Relaxed structures: MoPt9Cu2

One point defect at a time was put into MoPt9Cu2: Pt-on-Cu antisite; Mo vacancy. The perfect cell has 48 atoms. Its lattice was held, and the atoms relaxed.

MoPt9Cu2 (P4/mmm), relaxed in r2SCAN+D3(BJ)-ATM:
{"group": "P4/mmm", "cell": {"a": 3.881, "c": 11.635}, "sites": [["Cu", "2g", 0, 0, 0.3374], ["Mo", "1a", 0, 0, 0], ["Pt", "1c", 0.5, 0.5, 0], ["Pt", "2e", 0, 0.5, 0.5], ["Pt", "2h", 0.5, 0.5, 0.3346], ["Pt", "4i", 0, 0.5, 0.1672]]}

A neutral Pt-on-Cu antisite in MoPt9Cu2 (P4/mmm), 48-atom cell, relaxed in r2SCAN:
{"group": "I4mm", "cell": {"a": 7.774, "c": 23.312}, "sites": [["Cu", "2a", 0, 0, 0.3315], ["Cu", "2a", 0, 0, 0.6688], ["Cu", "2a", 0, 0, 0.8321], ["Cu", "4b", 0, 0.5, 0.1687], ["Cu", "4b", 0, 0.5, 0.3316], ["Mo", "2a", 0, 0, 0.4994], ["Mo", "2a", 0, 0, 0.9992], ["Mo", "4b", 0, 0.5, 0], ["Pt", "2a", 0, 0, 0.1684], ["Pt", "8c", 0.2487, 0.2487, 0.6674], ["Pt", "8c", 0.2493, 0.2493, 0.8331], ["Pt", "8c", 0.2497, 0.2497, 0.4995], ["Pt", "8d", 0, 0.2482, 0.7505], ["Pt", "8d", 0, 0.2487, 0.5831], ["Pt", "8d", 0, 0.2496, 0.9163], ["Pt", "8d", 0, 0.25, 0.4163], ["Pt", "8d", 0, 0.2525, 0.0824], ["Pt", "8d", 0, 0.2531, 0.2513]]}

A neutral Pt-on-Cu antisite in MoPt9Cu2 (P4/mmm), 48-atom cell, relaxed in PBEsol:
{"group": "I4mm", "cell": {"a": 7.732, "c": 23.181}, "sites": [["Cu", "2a", 0, 0, 0.3316], ["Cu", "2a", 0, 0, 0.6687], ["Cu", "2a", 0, 0, 0.832], ["Cu", "4b", 0, 0.5, 0.1686], ["Cu", "4b", 0, 0.5, 0.3317], ["Mo", "2a", 0, 0, 0.4995], ["Mo", "2a", 0, 0, 0.9993], ["Mo", "4b", 0, 0.5, 0.4999], ["Pt", "2a", 0, 0, 0.1685], ["Pt", "8c", 0.2488, 0.2488, 0.6674], ["Pt", "8c", 0.2493, 0.2493, 0.8331], ["Pt", "8c", 0.2498, 0.2498, 0.4996], ["Pt", "8d", 0, 0.2483, 0.7505], ["Pt", "8d", 0, 0.2489, 0.5831], ["Pt", "8d", 0, 0.2497, 0.9163], ["Pt", "8d", 0, 0.25, 0.4163], ["Pt", "8d", 0, 0.2524, 0.0826], ["Pt", "8d", 0, 0.253, 0.2512]]}

A neutral Pt-on-Cu antisite in MoPt9Cu2 (P4/mmm), 48-atom cell, relaxed in r2SCAN+D3(BJ)-ATM:
{"group": "I4mm", "cell": {"a": 7.762, "c": 23.269}, "sites": [["Cu", "2a", 0, 0, 0.3315], ["Cu", "2a", 0, 0, 0.6687], ["Cu", "2a", 0, 0, 0.8321], ["Cu", "4b", 0, 0.5, 0.1686], ["Cu", "4b", 0, 0.5, 0.3316], ["Mo", "2a", 0, 0, 0.4994], ["Mo", "2a", 0, 0, 0.9992], ["Mo", "4b", 0, 0.5, 0], ["Pt", "2a", 0, 0, 0.1684], ["Pt", "8c", 0.2486, 0.2486, 0.6674], ["Pt", "8c", 0.2493, 0.2493, 0.8331], ["Pt", "8c", 0.2497, 0.2497, 0.4995], ["Pt", "8d", 0, 0.2482, 0.7505], ["Pt", "8d", 0, 0.2487, 0.5831], ["Pt", "8d", 0, 0.2496, 0.9163], ["Pt", "8d", 0, 0.25, 0.4163], ["Pt", "8d", 0, 0.2526, 0.0825], ["Pt", "8d", 0, 0.2532, 0.2513]]}

A neutral Mo vacancy in MoPt9Cu2 (P4/mmm), 48-atom cell, relaxed in r2SCAN:
{"group": "I4/mmm", "cell": {"a": 7.774, "c": 23.312}, "sites": [["Cu", "4e", 0, 0, 0.1674], ["Cu", "4e", 0, 0, 0.3317], ["Cu", "8g", 0, 0.5, 0.1683], ["Mo", "2b", 0, 0, 0.5], ["Mo", "4c", 0, 0.5, 0], ["Pt", "8h", 0.2491, 0.2491, 0], ["Pt", "16m", 0.2487, 0.2487, 0.1667], ["Pt", "16n", 0, 0.2489, 0.0827], ["Pt", "16n", 0, 0.249, 0.2502], ["Pt", "16n", 0, 0.2504, 0.417]]}

A neutral Mo vacancy in MoPt9Cu2 (P4/mmm), 48-atom cell, relaxed in PBEsol:
{"group": "I4/mmm", "cell": {"a": 7.732, "c": 23.181}, "sites": [["Cu", "4e", 0, 0, 0.1675], ["Cu", "4e", 0, 0, 0.3317], ["Cu", "8g", 0, 0.5, 0.1681], ["Mo", "2b", 0, 0, 0.5], ["Mo", "4c", 0, 0.5, 0], ["Pt", "8h", 0.249, 0.249, 0], ["Pt", "16m", 0.2488, 0.2488, 0.1667], ["Pt", "16n", 0, 0.2488, 0.0828], ["Pt", "16n", 0, 0.2492, 0.2502], ["Pt", "16n", 0, 0.2504, 0.4169]]}

A neutral Mo vacancy in MoPt9Cu2 (P4/mmm), 48-atom cell, relaxed in r2SCAN+D3(BJ)-ATM:
{"group": "I4/mmm", "cell": {"a": 7.762, "c": 23.269}, "sites": [["Cu", "4e", 0, 0, 0.1675], ["Cu", "4e", 0, 0, 0.3317], ["Cu", "8g", 0, 0.5, 0.1682], ["Mo", "2b", 0, 0, 0.5], ["Mo", "4c", 0, 0.5, 0], ["Pt", "8h", 0.249, 0.249, 0], ["Pt", "16m", 0.2487, 0.2487, 0.1667], ["Pt", "16n", 0, 0.2488, 0.0828], ["Pt", "16n", 0, 0.2491, 0.2502], ["Pt", "16n", 0, 0.2504, 0.4169]]}
